Relaxed structures from a DFT study of interstitial As in Dy2O3 (Ia-3)

They can include metastable forms and reference structures, such as a clean host or a free molecule. Learned potentials proposed many of the starting structures, and made any amorphous part.

A periodic cell (AsDy64O96, charge +2, atomic moments summing to 0.8 μB), relaxed in r2SCAN:
161
Lattice="-10.5989 -10.5989 0 -10.5989 0 -10.5989 0 -10.5989 -10.5989" pbc="T T T"
Dy -15.924 -15.928 -21.189
As -20.39 -20.39 -20.39
O -12.19 -12.069 -20.108
O -14.92 -14.463 -19.775
O -17.277 -16.947 -19.69
Dy -13.595 -15.92 -18.503
Dy -12.907 -10.619 -18.519
Dy -15.886 -13.236 -18.178
Dy -10.542 -7.915 -18.157
O -17.253 -14.846 -17.387
O -14.502 -11.628 -17.382
O -16.947 -19.69 -17.277
O -14.846 -17.387 -17.253
O -11.627 -12.082 -17.257
O -9.205 -9.568 -17.332
O -12.074 -9.211 -16.976
O -19.69 -17.277 -16.947
O -14.385 -14.514 -16.921
Dy -15.928 -21.188 -15.924
Dy -13.236 -18.177 -15.886
Dy -21.188 -15.924 -15.928
Dy -15.881 -15.882 -15.882
Dy -10.583 -15.883 -15.877
Dy -18.503 -13.595 -15.92
Dy -13.23 -12.9 -15.87
Dy -15.877 -10.583 -15.884
Dy -10.586 -10.588 -15.863
Dy -7.942 -8.283 -15.865
O -14.463 -19.775 -14.92
O -17.387 -17.253 -14.846
O -12.076 -14.513 -14.833
O -9.084 -11.954 -14.83
O -14.384 -9.211 -14.843
O -11.628 -17.381 -14.503
O -19.775 -14.92 -14.463
O -16.92 -14.385 -14.515
O -14.833 -12.076 -14.514
O -9.542 -9.085 -14.495
O -11.639 -6.786 -14.522
O -14.514 -16.921 -14.386
O -9.211 -14.843 -14.384
O -11.954 -11.634 -14.378
O -6.665 -9.541 -14.398
Dy -15.92 -18.503 -13.595
Dy -10.578 -13.231 -13.565
Dy -3.132 -10.52 -13.364
Dy -12.908 -5.289 -13.26
Dy -18.177 -15.886 -13.237
Dy -12.9 -15.869 -13.23
Dy -13.565 -10.578 -13.231
Dy -8.266 -10.584 -13.223
Dy -10.619 -18.519 -12.907
Dy -5.289 -13.26 -12.908
Dy -15.869 -13.23 -12.901
Dy -10.58 -7.923 -12.89
O -12.07 -20.108 -12.19
O -9.211 -16.976 -12.074
O -14.513 -14.833 -12.076
O -20.108 -12.19 -12.07
O -17.256 -11.627 -12.083
O -6.599 -11.635 -12.086
O -11.949 -9.518 -12.075
O -9.213 -6.303 -12.076
O -11.634 -14.378 -11.954
O -14.829 -9.084 -11.954
O -4.28 -9.076 -11.979
O -6.338 -6.769 -11.958
O -9.519 -12.075 -11.949
O -11.627 -3.594 -11.93
O -12.082 -17.256 -11.628
O -17.381 -14.502 -11.628
O -6.786 -14.521 -11.639
O -14.378 -11.954 -11.635
O -3.595 -11.929 -11.627
O -9.083 -9.202 -11.625
O -12.085 -6.599 -11.635
Dy -15.883 -15.876 -10.583
Dy -10.588 -15.862 -10.586
Dy -13.231 -13.565 -10.578
Dy -18.519 -12.907 -10.62
Dy -7.923 -12.889 -10.58
Dy -15.862 -10.586 -10.588
Dy -10.577 -10.577 -10.578
Dy -5.267 -10.586 -10.569
Dy -13.223 -8.266 -10.584
Dy -2.678 -8.264 -10.632
Dy -7.931 -7.59 -10.581
Dy -10.569 -5.267 -10.587
Dy -7.915 -18.157 -10.543
Dy -13.363 -3.132 -10.52
O -17.332 -9.204 -9.568
O -3.788 -6.656 -9.554
O -9.085 -14.494 -9.542
O -12.075 -11.949 -9.519
O -6.753 -9.218 -9.548
O -14.398 -6.665 -9.542
O -9.104 -3.87 -9.524
O -0.981 -9.151 -9.291
O -9.568 -17.332 -9.205
O -14.843 -14.384 -9.211
O -16.976 -12.073 -9.212
O -6.304 -12.076 -9.213
O -11.624 -9.083 -9.203
O -9.547 -6.753 -9.219
O -9.291 -0.98 -9.153
O -11.953 -14.829 -9.085
O -9.202 -11.624 -9.083
O -14.494 -9.542 -9.086
O -3.87 -9.524 -9.104
O -6.657 -6.328 -9.082
O -11.979 -4.28 -9.077
Dy -10.583 -13.223 -8.267
Dy -15.865 -7.942 -8.284
Dy -5.281 -7.928 -8.277
Dy -10.631 -2.678 -8.264
Dy -8.283 -15.866 -7.942
Dy -12.889 -10.58 -7.924
Dy -7.59 -10.58 -7.931
Dy -18.157 -10.542 -7.915
Dy -8.277 -5.281 -7.929
Dy -2.975 -5.28 -7.945
Dy -10.581 -7.93 -7.59
Dy -5.3 -2.641 -7.605
O -14.521 -11.639 -6.786
O -9.219 -9.547 -6.754
O -11.958 -6.338 -6.77
O -1.356 -6.349 -6.805
O -6.662 -4.236 -6.773
O -9.541 -14.398 -6.665
O -6.329 -9.082 -6.657
O -4.237 -6.773 -6.662
O -9.554 -3.788 -6.656
O -11.635 -12.085 -6.599
O -6.77 -11.958 -6.339
O -12.076 -9.213 -6.304
O -9.082 -6.657 -6.329
O -3.789 -3.906 -6.328
O -6.804 -1.356 -6.349
Dy -13.26 -12.908 -5.29
Dy -10.587 -10.569 -5.268
Dy -7.928 -8.276 -5.281
Dy -2.641 -7.604 -5.3
Dy -5.292 -5.292 -5.292
Dy -7.945 -2.975 -5.281
O -9.076 -11.978 -4.281
O -1.479 -3.938 -4.274
O -6.773 -6.662 -4.237
O -9.524 -9.104 -3.87
O -6.328 -3.789 -3.906
O -4.273 -1.479 -3.938
O -6.656 -9.554 -3.788
O -3.906 -6.328 -3.79
O -11.929 -11.626 -3.595
Dy -10.52 -13.363 -3.133
Dy -5.28 -7.945 -2.975
Dy -8.264 -10.632 -2.679
Dy -7.604 -5.3 -2.641
O -3.938 -4.273 -1.479
O -6.349 -6.804 -1.357
O -9.151 -9.291 -0.981
Dy -0.817 -0.817 -0.818

A periodic cell (AsDy64O96, charge +4, atomic moments summing to 0.9 μB), relaxed in r2SCAN:
161
Lattice="-10.5989 -10.5989 0 -10.5989 0 -10.5989 0 -10.5989 -10.5989" pbc="T T T"
As -20.117 -20.116 -20.118
O -12.176 -12.063 -20.106
O -14.881 -14.435 -19.798
O -17.286 -16.935 -19.721
Dy -13.595 -15.918 -18.516
Dy -12.926 -10.654 -18.491
Dy -15.896 -13.247 -18.195
Dy -10.62 -7.825 -18.052
O -9.229 -9.594 -17.464
O -17.267 -14.866 -17.402
O -14.507 -11.642 -17.391
O -16.936 -19.72 -17.287
O -14.866 -17.402 -17.267
O -11.635 -12.091 -17.255
O -12.088 -9.197 -17.008
O -19.721 -17.286 -16.935
O -14.397 -14.526 -16.932
Dy -13.248 -18.194 -15.896
Dy -15.884 -15.884 -15.885
Dy -10.593 -15.893 -15.885
Dy -18.516 -13.594 -15.919
Dy -13.246 -12.921 -15.867
Dy -15.885 -10.593 -15.894
Dy -10.61 -10.612 -15.859
Dy -7.923 -8.284 -15.865
O -14.436 -19.797 -14.881
O -17.402 -17.267 -14.866
O -9.1 -11.955 -14.856
O -12.087 -14.518 -14.833
O -14.383 -9.222 -14.849
O -9.546 -9.088 -14.553
O -11.643 -17.39 -14.508
O -16.932 -14.396 -14.526
O -14.833 -12.086 -14.519
O -11.639 -6.789 -14.525
O -14.526 -16.931 -14.397
O -19.798 -14.881 -14.435
O -9.222 -14.849 -14.382
O -11.957 -11.629 -14.396
O -6.67 -9.543 -14.41
Dy -15.919 -18.516 -13.595
Dy -10.582 -13.235 -13.572
Dy -3.083 -10.572 -13.327
Dy -12.906 -5.3 -13.252
Dy -18.195 -15.896 -13.248
Dy -12.922 -15.866 -13.246
Dy -13.572 -10.582 -13.236
Dy -8.275 -10.592 -13.231
Dy -10.655 -18.49 -12.926
Dy -5.301 -13.251 -12.906
Dy -15.867 -13.246 -12.922
Dy -10.586 -7.935 -12.9
O -12.064 -20.105 -12.176
O -9.197 -17.008 -12.088
O -14.519 -14.833 -12.087
O -20.106 -12.175 -12.064
O -17.255 -11.635 -12.092
O -6.628 -11.63 -12.081
O -11.96 -9.528 -12.084
O -9.217 -6.317 -12.083
O -11.63 -14.396 -11.957
O -9.529 -12.084 -11.96
O -14.856 -9.1 -11.955
O -4.277 -9.069 -11.972
O -6.343 -6.772 -11.968
O -11.631 -3.699 -11.947
O -12.091 -17.254 -11.636
O -17.391 -14.507 -11.643
O -6.79 -14.524 -11.639
O -14.396 -11.957 -11.63
O -3.699 -11.947 -11.631
O -9.088 -9.211 -11.645
O -12.081 -6.628 -11.631
Dy -18.491 -12.926 -10.655
Dy -2.727 -8.246 -10.676
Dy -7.825 -18.052 -10.621
Dy -15.894 -15.884 -10.593
Dy -10.612 -15.858 -10.611
Dy -13.236 -13.572 -10.582
Dy -7.935 -12.9 -10.586
Dy -15.859 -10.61 -10.612
Dy -10.586 -10.585 -10.586
Dy -5.282 -10.605 -10.574
Dy -13.231 -8.274 -10.592
Dy -7.933 -7.599 -10.588
Dy -10.574 -5.282 -10.606
Dy -13.327 -3.082 -10.573
O -17.464 -9.229 -9.595
O -3.793 -6.656 -9.568
O -9.088 -14.553 -9.546
O -12.085 -11.96 -9.529
O -6.747 -9.221 -9.541
O -14.41 -6.67 -9.543
O -9.126 -3.793 -9.51
O -0.683 -9.342 -9.367
O -9.367 -0.682 -9.344
O -9.594 -17.463 -9.229
O -14.85 -14.382 -9.222
O -17.008 -12.087 -9.197
O -6.317 -12.083 -9.218
O -11.645 -9.088 -9.212
O -9.541 -6.747 -9.222
O -11.955 -14.856 -9.101
O -9.212 -11.645 -9.088
O -14.554 -9.546 -9.088
O -3.793 -9.51 -9.126
O -6.657 -6.329 -9.087
O -11.972 -4.277 -9.07
Dy -10.592 -13.231 -8.274
Dy -15.866 -7.922 -8.284
Dy -5.285 -7.932 -8.28
Dy -10.676 -2.727 -8.247
Dy -8.284 -15.865 -7.923
Dy -12.9 -10.585 -7.936
Dy -7.599 -10.587 -7.933
Dy -8.28 -5.285 -7.932
Dy -3.001 -5.27 -7.949
Dy -18.052 -10.62 -7.825
Dy -10.588 -7.933 -7.599
Dy -5.282 -2.67 -7.592
O -14.525 -11.639 -6.79
O -11.968 -6.342 -6.773
O -1.388 -6.295 -6.769
O -6.672 -4.242 -6.775
O -9.543 -14.41 -6.67
O -9.222 -9.54 -6.747
O -6.33 -9.086 -6.657
O -4.243 -6.775 -6.672
O -9.568 -3.792 -6.657
O -11.631 -12.08 -6.628
O -6.773 -11.967 -6.343
O -12.084 -9.217 -6.317
O -9.087 -6.657 -6.33
O -3.798 -3.909 -6.336
O -6.77 -1.387 -6.296
Dy -13.252 -12.906 -5.301
Dy -10.606 -10.573 -5.282
Dy -7.932 -8.28 -5.285
Dy -2.67 -7.591 -5.281
Dy -5.295 -5.294 -5.295
Dy -0.003 -5.279 -5.279
Dy -7.95 -3 -5.27
Dy -5.28 -0.003 -5.28
O -9.07 -11.972 -4.277
O -1.495 -3.93 -4.26
O -6.775 -6.671 -4.243
O -6.335 -3.798 -3.91
O -4.26 -1.494 -3.931
O -6.657 -9.568 -3.793
O -9.51 -9.126 -3.793
O -3.91 -6.335 -3.798
O -11.947 -11.63 -3.699
Dy -10.573 -13.327 -3.083
Dy -5.27 -7.949 -3.001
Dy -8.247 -10.676 -2.727
Dy -7.592 -5.28 -2.671
O -3.931 -4.26 -1.494
O -6.295 -6.769 -1.388
O -9.343 -9.367 -0.684
Dy -0.544 -0.543 -0.544
Dy -5.279 -5.279 -0.003

A periodic cell (AsDy32O48, charge -1), relaxed in r2SCAN:
81
Lattice="0 0 -10.5989 0 10.5989 0 10.5989 0 0" pbc="T T T"
Dy 5.271 0.094 -10.563
Dy 0.054 5.262 -10.589
Dy 7.979 7.154 -10.564
O 6.779 3.977 -9.581
O 3.751 1.424 -9.534
O 1.512 6.678 -9.539
O 4.251 9.139 -9.25
O 9.349 9.282 -9.303
O 9.552 1.546 -9.241
O 1.058 3.787 -9.214
O 6.278 6.689 -9.202
O 3.879 4.304 -9.145
O 1.423 9.584 -9.142
O 9.289 6.276 -9.018
O 6.583 1.247 -8.941
Dy 5.233 2.725 -8.25
Dy 0.066 7.974 -8.252
Dy 2.973 0.024 -7.967
Dy 8.233 0.047 -7.95
Dy 2.301 5.312 -7.945
Dy 7.579 5.263 -7.915
Dy 5.305 7.974 -7.659
Dy 10.581 2.649 -7.61
O 1.349 1.052 -6.806
O 9.21 4.247 -6.785
O 3.922 6.363 -6.818
O 6.653 9.563 -6.819
O 4.211 1.531 -6.667
O 6.32 3.839 -6.653
O 1.062 6.793 -6.648
O 9.565 9.1 -6.62
O 6.782 6.679 -6.359
O 3.778 9.236 -6.373
O 9.083 1.387 -6.334
O 1.474 3.943 -6.346
Dy 5.274 0.006 -5.332
Dy 10.576 0.006 -5.308
Dy 2.625 2.323 -5.311
Dy 7.929 3.007 -5.314
Dy 5.278 5.343 -5.306
Dy 10.581 5.328 -5.313
Dy 2.629 7.635 -5.31
Dy 7.928 8.301 -5.32
O 6.743 1.413 -4.314
O 3.772 3.959 -4.283
O 9.073 6.678 -4.264
O 1.467 9.233 -4.262
O 1.032 1.53 -3.963
O 9.53 3.838 -3.958
O 4.203 6.809 -3.966
O 6.299 9.096 -4.043
O 3.9 1.053 -3.818
O 6.646 4.273 -3.825
O 1.335 6.362 -3.806
O 9.201 9.568 -3.831
Dy 5.265 2.669 -3.02
Dy 10.543 7.973 -2.975
Dy 2.27 0.019 -2.664
Dy 7.632 0.107 -2.738
Dy 2.962 5.326 -2.671
Dy 8.284 5.277 -2.685
Dy 0.031 2.727 -2.369
Dy 5.21 7.991 -2.368
O 9.271 1.259 -1.691
O 1.391 4.3 -1.482
O 6.631 6.349 -1.542
O 3.799 9.57 -1.494
O 6.309 1.639 -1.378
O 4.206 3.813 -1.409
O 9.614 6.686 -1.403
O 0.993 9.124 -1.387
O 6.405 9.492 -1.436
O 1.489 1.403 -1.075
O 3.775 6.688 -1.079
O 9.093 3.977 -1.026
Dy 10.546 0.039 -0.076
As 7.871 9.664 -0.077
Dy 7.93 2.311 -0.011
Dy 2.631 2.994 -0.017
Dy 5.231 5.277 -0.03
Dy 2.625 8.334 -0.018

A periodic cell (AsDy32O48, charge +1), relaxed in r2SCAN:
81
Lattice="0 0 -10.5989 0 10.5989 0 10.5989 0 0" pbc="T T T"
Dy 2.696 3.008 -10.56
Dy 7.926 2.265 -10.548
Dy 0.011 5.332 -10.537
Dy 0.004 10.561 -10.544
O 6.802 3.926 -9.557
O 1.496 6.705 -9.573
O 9.122 9.194 -9.576
O 3.826 1.369 -9.547
O 4.263 9.087 -9.253
O 9.579 1.482 -9.194
O 1.057 3.799 -9.211
O 6.356 6.779 -9.249
O 6.665 1.007 -9.134
O 3.969 4.259 -9.113
O 9.228 6.35 -9.077
O 1.394 9.556 -9.071
Dy 5.356 2.645 -8.345
Dy 0.003 7.952 -8.318
Dy 7.625 5.284 -7.961
Dy 2.387 5.36 -8.014
Dy 8.235 10.534 -7.984
Dy 3.031 10.57 -7.956
Dy 0.028 2.625 -7.561
Dy 5.316 7.932 -7.635
O 9.242 4.242 -6.766
O 3.976 6.347 -6.782
O 6.654 9.514 -6.775
O 1.48 1.049 -6.688
O 4.419 1.442 -6.739
O 6.345 3.782 -6.668
O 1.087 6.86 -6.692
O 9.499 8.998 -6.696
O 1.645 4.037 -6.463
O 8.988 1.244 -6.425
O 6.828 6.654 -6.381
O 3.823 9.212 -6.357
Dy 2.989 2.466 -5.522
Dy 7.917 2.909 -5.354
Dy 0.054 5.46 -5.42
Dy 10.546 10.446 -5.396
Dy 5.385 5.344 -5.273
Dy 2.706 7.618 -5.288
Dy 7.923 8.241 -5.285
Dy 5.311 10.537 -5.28
As 0.386 2.694 -4.596
O 3.933 3.969 -4.278
O 9.115 6.587 -4.264
O 1.504 9.228 -4.267
O 6.775 1.335 -4.243
O 3.801 1.119 -3.886
O 4.273 6.791 -3.916
O 6.337 9.079 -3.911
O 9.568 3.642 -3.814
O 6.75 4.21 -3.805
O 1.38 6.343 -3.838
O 9.201 9.437 -3.82
O 0.293 1.148 -3.602
Dy 5.324 2.639 -2.987
Dy 0.009 7.926 -2.977
Dy 2.976 5.261 -2.667
Dy 8.294 5.292 -2.609
Dy 2.277 10.582 -2.647
Dy 7.653 10.578 -2.642
Dy 5.295 7.941 -2.303
Dy 10.584 2.651 -1.909
O 6.689 6.33 -1.524
O 3.903 9.57 -1.545
O 6.343 1.481 -1.381
O 4.268 3.796 -1.389
O 1.397 4.304 -1.388
O 9.556 6.784 -1.367
O 1.048 9.101 -1.375
O 9.178 0.991 -1.349
O 3.801 6.659 -1.056
O 1.538 1.361 -0.987
O 9.07 3.944 -0.954
O 6.79 9.215 -1.049
Dy 5.318 5.296 -0.028
Dy 7.949 7.603 -0.009
Dy 2.659 8.287 -0.023
Dy 5.289 10.594 -0.034

A periodic cell (AsDy32O48, charge +5), relaxed in r2SCAN:
81
Lattice="0 0 -10.5989 0 10.5989 0 10.5989 0 0" pbc="T T T"
Dy 5.337 0.016 -10.565
Dy 7.898 2.389 -10.575
Dy 2.723 3.055 -10.597
Dy 0.011 5.334 -10.533
Dy 2.781 8.236 -10.504
Dy 0.073 0.105 -10.211
O 3.75 1.357 -9.629
O 6.813 3.946 -9.578
O 1.514 6.69 -9.56
O 9.159 9.314 -9.534
O 1.072 3.778 -9.251
O 6.379 6.82 -9.254
O 9.502 1.589 -9.217
O 3.923 4.258 -9.165
O 4.278 9.093 -9.227
O 6.654 1.082 -9.115
O 9.239 6.379 -9.11
O 1.432 9.528 -9.075
Dy 5.316 2.702 -8.319
Dy 0.003 7.902 -8.283
Dy 2.34 5.313 -7.965
Dy 7.625 5.312 -7.977
Dy 3.061 0.009 -7.949
Dy 8.216 0.031 -7.94
Dy 0.002 2.717 -7.601
Dy 5.314 7.923 -7.636
O 1.426 1.075 -6.798
O 9.237 4.269 -6.822
O 3.952 6.339 -6.822
O 6.656 9.548 -6.829
O 4.274 1.547 -6.724
O 6.372 3.802 -6.703
O 1.087 6.837 -6.689
O 9.502 9.042 -6.665
O 9.162 1.323 -6.354
O 1.507 3.95 -6.358
O 6.817 6.678 -6.371
O 3.818 9.254 -6.341
Dy 0.084 10.484 -5.586
Dy 5.348 0.031 -5.394
Dy 2.774 2.396 -5.428
Dy 0.01 5.344 -5.4
Dy 7.868 8.235 -5.379
Dy 7.975 2.994 -5.333
Dy 5.331 5.299 -5.337
Dy 2.722 7.593 -5.33
O 6.775 1.399 -4.29
O 3.845 3.942 -4.291
O 9.124 6.778 -4.256
O 1.562 9.222 -4.179
O 9.591 3.904 -3.979
O 6.383 9.139 -3.953
O 3.928 1.133 -3.903
O 4.31 6.809 -3.942
O 0.585 1.22 -3.769
O 6.716 4.279 -3.84
O 1.422 6.272 -3.848
O 9.451 9.835 -3.55
Dy 0.054 7.73 -3.051
Dy 5.346 2.732 -3.025
Dy 2.67 10.522 -2.775
Dy 7.406 0.026 -2.675
Dy 3.079 5.326 -2.673
Dy 8.258 5.359 -2.677
As 10.515 0.193 -2.497
Dy 0.026 3.061 -2.325
Dy 5.353 7.908 -2.315
O 9.283 1.025 -1.617
O 0.558 9.441 -1.567
O 1.447 4.358 -1.46
O 6.721 6.378 -1.491
O 3.919 9.493 -1.456
O 1.275 1.225 -1.38
O 6.367 1.506 -1.388
O 4.294 3.823 -1.396
O 9.627 6.796 -1.376
O 9.11 3.943 -1.081
O 6.781 9.248 -1.052
O 3.852 6.696 -1.044
Dy 5.343 5.328 -0.017
Dy 7.984 7.658 -0.005

A periodic cell (AsDy32O48, charge +5), relaxed in r2SCAN:
81
Lattice="0 0 -10.5989 0 10.5989 0 10.5989 0 0" pbc="T T T"
Dy 7.979 2.236 -10.581
Dy 2.668 8.521 -10.596
Dy 5.378 10.568 -10.586
Dy 10.546 10.557 -10.597
Dy 2.595 2.65 -10.529
Dy 10.329 5.202 -10.455
O 1.767 6.495 -9.749
O 3.885 1.392 -9.469
O 6.851 3.867 -9.51
O 9.114 9.24 -9.525
O 3.771 4.757 -9.42
O 6.389 6.735 -9.293
O 9.594 1.487 -9.23
O 1.178 3.76 -9.214
O 4.288 9.13 -9.218
O 6.713 1.018 -9.064
O 1.386 9.53 -9.109
O 9.266 6.396 -9.018
Dy 5.439 2.515 -8.208
Dy 10.567 8.025 -8.215
Dy 7.641 5.299 -7.883
Dy 3.025 10.557 -7.878
Dy 8.304 10.582 -7.896
Dy 2.286 5.242 -7.682
Dy 0.012 2.583 -7.574
Dy 5.328 7.914 -7.631
O 1.395 0.996 -6.785
O 9.247 4.218 -6.815
O 3.958 6.273 -6.76
O 6.684 9.517 -6.797
O 4.294 1.453 -6.669
O 6.372 3.79 -6.665
O 1.081 6.772 -6.736
O 9.57 9.076 -6.658
O 6.823 6.661 -6.352
O 9.121 1.351 -6.32
O 3.842 9.179 -6.347
O 1.481 3.875 -6.24
Dy 2.664 2.222 -5.299
Dy 7.968 2.958 -5.29
Dy 5.404 5.289 -5.301
Dy 10.535 5.287 -5.307
Dy 2.663 7.638 -5.315
Dy 7.962 8.275 -5.289
Dy 0.003 10.565 -5.283
Dy 5.323 10.559 -5.304
O 3.87 3.858 -4.331
O 1.494 9.18 -4.251
O 6.772 1.376 -4.235
O 9.114 6.663 -4.238
O 1.043 1.452 -3.921
O 9.571 3.789 -3.925
O 1.361 6.296 -3.859
O 4.258 6.785 -3.9
O 6.359 9.085 -3.922
O 3.941 1.011 -3.797
O 6.685 4.228 -3.753
O 9.236 9.528 -3.78
Dy 5.334 2.585 -3.017
Dy 3.026 5.269 -3
Dy 0.005 7.923 -2.964
Dy 8.333 5.295 -2.694
Dy 2.312 10.555 -2.713
Dy 7.615 10.584 -2.682
Dy 10.486 2.505 -2.383
Dy 5.361 8.011 -2.363
O 6.717 6.402 -1.573
O 9.207 1.014 -1.516
O 3.952 9.544 -1.479
O 1.049 9.131 -1.373
O 6.31 1.543 -1.332
O 9.579 6.728 -1.294
O 4.006 3.978 -1.236
O 1.587 4.762 -1.163
O 1.434 1.388 -1.119
O 9.133 3.866 -1.052
O 6.821 9.244 -1.058
O 3.716 6.62 -0.963
Dy 5.716 5.214 -0.108
As 2.801 5.44 -0.105
Dy 7.989 7.678 0.001

A periodic cell (AsDy32O48, charge +5), relaxed in HSE06:
81
Lattice="0 0 -10.5989 0 10.5989 0 10.5989 0 0" pbc="T T T"
O 3.809 1.389 -9.566
O 6.766 3.967 -9.636
O 1.476 6.669 -9.508
O 4.158 9.081 -9.277
O 9.509 1.476 -9.227
O 1.056 3.779 -9.217
O 8.681 9.099 -9.202
O 6.622 1.141 -9.082
O 3.931 4.321 -9.137
O 6.695 7.217 -9.099
O 1.331 9.634 -9.132
O 9.101 6.693 -8.675
Dy 5.228 2.697 -8.296
Dy 0.293 7.982 -8.192
Dy 2.984 0.053 -7.978
Dy 7.704 5.007 -7.983
Dy 8.193 0.289 -7.914
Dy 2.315 5.245 -7.92
As 7.949 7.947 -7.948
Dy 5.007 7.914 -7.705
Dy 0.07 2.6 -7.601
O 6.797 9.203 -7.216
O 1.368 0.976 -6.76
O 9.275 4.156 -6.815
O 3.969 6.262 -6.766
O 9.204 8.68 -6.796
O 4.243 1.518 -6.68
O 6.389 3.82 -6.67
O 7.217 6.795 -6.692
O 1.141 6.815 -6.62
O 3.821 9.226 -6.388
O 9.131 1.329 -6.262
O 1.49 3.909 -6.332
Dy 5.199 0.045 -5.256
Dy 2.634 2.309 -5.297
Dy 5.256 5.199 -5.253
Dy 0.006 5.291 -5.293
Dy 0.046 0.043 -5.2
Dy 7.978 2.983 -5.242
Dy 2.698 7.602 -5.227
Dy 7.913 8.192 -5.008
O 6.758 1.366 -4.322
O 3.819 3.917 -4.27
O 9.082 6.622 -4.157
O 1.518 9.218 -4.244
O 6.262 9.131 -3.968
O 1.03 1.478 -3.917
O 9.567 3.809 -3.909
O 4.322 6.758 -3.932
O 3.918 1.029 -3.819
O 6.68 4.243 -3.779
O 1.389 6.33 -3.81
O 9.228 9.507 -3.821
Dy 5.297 2.635 -2.989
Dy 0.058 7.919 -2.982
Dy 7.603 0.07 -2.698
Dy 2.988 5.297 -2.664
Dy 2.31 0 -2.635
Dy 8.295 5.227 -2.6
Dy 0.001 2.662 -2.31
Dy 5.241 7.977 -2.316
O 9.218 1.054 -1.519
O 1.38 4.268 -1.48
O 6.67 6.389 -1.476
O 3.91 9.566 -1.488
O 6.33 1.488 -1.39
O 4.269 3.818 -1.382
O 0.977 9.138 -1.366
O 9.634 6.766 -1.329
O 3.78 6.678 -1.055
O 6.815 9.275 -1.142
O 1.48 1.38 -1.029
O 9.139 3.931 -0.976
Dy 7.983 7.705 -0.289
Dy 7.92 2.314 -0.056
Dy 5.251 5.253 -0.099
Dy 2.601 8.294 -0.071
Dy 5.293 0.006 -0.005
Dy 0.043 0.098 -0.046
Dy 2.664 2.989 -0.002
Dy 0.1 5.253 -0.044

A periodic cell (AsDy32O48, charge +4, net moment 1 μB), relaxed in HSE06:
81
Lattice="0 0 -10.5989 0 10.5989 0 10.5989 0 0" pbc="T T T"
Dy 7.881 7.53 -10.567
Dy 5.354 10.575 -10.587
O 3.731 1.36 -9.581
O 6.802 3.938 -9.565
As 1.091 1.091 -9.514
O 1.49 6.775 -9.51
O 9.033 9.152 -9.493
O 9.956 1.274 -9.356
O 1.249 9.956 -9.33
O 1.024 3.732 -9.245
O 6.317 6.783 -9.205
O 4.214 9.118 -9.196
O 6.774 1.094 -9.115
O 3.925 4.27 -9.115
O 9.246 6.318 -9.072
Dy 5.337 2.681 -8.28
Dy 10.533 7.891 -8.242
Dy 2.324 5.337 -7.924
Dy 7.588 5.307 -7.927
Dy 8.277 10.555 -7.884
Dy 3.139 10.581 -7.815
Dy 5.314 7.928 -7.588
Dy 10.58 2.789 -7.465
O 1.359 1.024 -6.872
O 9.206 4.307 -6.756
O 3.927 6.335 -6.799
O 6.689 9.559 -6.799
O 4.27 1.489 -6.679
O 6.334 3.806 -6.677
O 1.039 6.802 -6.666
O 9.578 9.115 -6.624
O 9.117 1.408 -6.391
O 1.489 3.926 -6.335
O 6.805 6.686 -6.331
O 3.848 9.206 -6.297
Dy 5.328 0.001 -5.284
Dy 2.68 2.324 -5.268
Dy 7.927 3.017 -5.29
Dy 0 5.321 -5.276
Dy 5.311 5.312 -5.293
Dy 2.677 7.588 -5.297
Dy 7.949 8.278 -5.277
Dy 10.575 0.017 -5.25
O 6.782 1.4 -4.287
O 3.805 3.927 -4.27
O 1.532 9.247 -4.287
O 9.107 6.672 -4.249
O 9.559 3.805 -3.915
O 4.274 6.805 -3.918
O 6.355 9.107 -3.933
O 3.938 1.039 -3.803
O 1.094 1.49 -3.83
O 6.686 4.274 -3.799
O 1.399 6.318 -3.822
O 9.263 9.582 -3.702
Dy 0.037 7.881 -3.075
Dy 5.307 2.677 -3.016
Dy 7.529 0.038 -2.723
Dy 3.016 5.315 -2.677
Dy 8.277 5.327 -2.655
Dy 2.362 10.534 -2.713
Dy 10.555 2.721 -2.327
Dy 5.327 7.95 -2.327
O 9.151 1.111 -1.572
O 1.408 4.214 -1.487
O 6.671 6.356 -1.497
O 1.111 9.033 -1.453
O 3.98 9.578 -1.489
O 6.317 1.532 -1.357
O 4.307 3.849 -1.399
O 9.581 6.902 -1.341
O 9.115 3.981 -1.026
O 3.804 6.69 -1.046
O 6.902 9.264 -1.022
O 1.274 1.249 -0.649
Dy 10.075 10.075 -0.529
Dy 7.891 2.362 -0.071
Dy 2.79 3.14 -0.024
Dy 5.32 5.329 -0.005
Dy 0.017 5.355 -0.029
Dy 2.72 8.277 -0.049
